Crystal record: Y3Ni2AgAl3 (P-62m)

Y3Ni2AgAl3 was modelled from Y3Ni2CuAl3 (P-62m) by replacing Cu by Ag.

VASP relaxed the cell in r2SCAN, with PBE PAW potentials (Al, Ni, Y_sv, Ag), a 500 eV cutoff, Gaussian smearing of 0.1 eV. A copy was also relaxed with PBEsol (VASP) and the machine-learned potential SevenNet-0.

Computing times, on virtual CPUs of a shared AMD EPYC server
Method | k-points | One run
r2SCAN (VASP) | 5×5×8 | 2.4 min on 6 CPUs
PBEsol (VASP) | 5×5×8 | 3.6 min on 1 CPU
OFR2 (VASP) | 5×5×8 | 5.5 min on 2 CPUs
SevenNet-0 | n/a | under 1 s on 1 CPU
One run is the wall time to compute the 9-atom cell from scratch, at fixed geometry with those k-points, plus any analysis of its bands, orbitals and charges, which differs between methods.

The properties listed below are for a state with no moment on Ni. The density of states is a broadened average over interpolated bands, and can be 20% or more from the value at the Fermi level itself.

The crystal is hexagonal (P-62m). Its primitive cell in fractional coordinates:
a, b, c = 7.072, 7.072, 3.974 Å; α, β, γ = 90°, 90°, 120°
Al 0 0.252 0.5
Al 0.252 0 0.5
Al 0.748 0.748 0.5
Ni 0.6667 0.3333 0.5
Ni 0.3333 0.6667 0.5
Ag 0 0 0
Y 0 0.5771 0
Y 0.5771 0 0
Y 0.4229 0.4229 0

At 0 K, SevenNet-0 finds no imaginary vibration in a supercell of 18 atoms.

Property | r2SCAN | PBEsol | SevenNet-0
Formation energy (eV/atom) | −0.519 | −0.524 | −0.537
Volume per atom (Å³) | 19.12 | 18.65 | 19.25
Bulk modulus (GPa) | n/a | n/a | 82
Density of states at E_F (states/eV per atom) | 0.67 | 0.71 | n/a

It has no band gap in r2SCAN.